Relaxed structures: PbCaTi2O6

One point defect at a time was put into PbCaTi2O6: O vacancy (site 4 of 4); Ti vacancy. The perfect cell has 30 atoms. Its lattice was held, and the atoms relaxed.

A neutral O vacancy (site 4 of 4) in PbCaTi2O6 (Pmm2), 30-atom cell, spin-polarized, relaxed in PBEsol (VASP):
29
Lattice="3.7629 0 4.394 0 7.5967 0 -7.5258 0 4.394" pbc="T T T"
O -0.005 0 0.025
Ti -0.017 1.932 0.504
Ti -0.017 5.665 0.504
O -3.745 2.042 2.311
O -0.061 2.222 2.251
O -0.061 5.374 2.251
O -3.745 5.554 2.311
Pb 1.881 0 2.918
Ca 1.773 3.798 2.857
Pb -1.903 0 2.997
Ca -1.851 3.798 2.985
O 1.895 2.02 4.408
O -3.686 3.798 4.445
O 1.895 5.576 4.408
O 0.084 0 4.469
O -1.879 1.853 4.518
O -5.667 2.057 4.525
O -0.065 3.798 4.53
O -5.667 5.54 4.525
O -1.879 5.744 4.518
O -3.854 0 4.597
Ti 0.015 1.947 4.937
Ti 0.015 5.649 4.937
Ti -3.76 1.974 4.986
Ti -3.76 5.623 4.986
O -3.729 2.178 6.751
O -3.729 5.419 6.751
Ca -1.794 3.798 7.313
Pb -1.84 0 7.366

A neutral Ti vacancy in PbCaTi2O6 (Pmm2), 30-atom cell, relaxed in PBEsol (VASP):
29
Lattice="3.7629 0 4.394 0 7.5967 0 -7.5258 0 4.394" pbc="T T T"
O -0.281 3.467 0.441
Ti 0.209 1.837 0.875
O -1.887 1.424 1.151
Ca -2.309 3.84 2.315
O 0.803 1.659 2.681
Pb -1.905 7.546 2.797
Ca 2.165 3.872 2.875
O 0.871 5.787 2.939
Pb 1.83 7.458 3.607
O -1.866 2.121 3.941
O -1.887 5.543 3.891
O -3.531 0.043 4.197
O -3.805 3.844 4.248
O -0.366 0.02 4.429
O -5.601 1.878 4.545
O 0.481 3.739 4.477
O -5.538 5.83 4.466
Ti -3.725 2.061 4.739
Ti -0.182 5.526 4.73
Ti -0.205 2.004 4.807
Ti -3.806 5.658 4.776
O 1.656 6.215 5.487
O -3.625 2.325 6.448
O -0.571 5.291 6.433
O -0.523 2.244 6.494
O -3.68 5.473 6.554
Pb -1.985 7.41 7.198
Ca -2.107 3.869 7.535
O -3.784 0.325 8.504
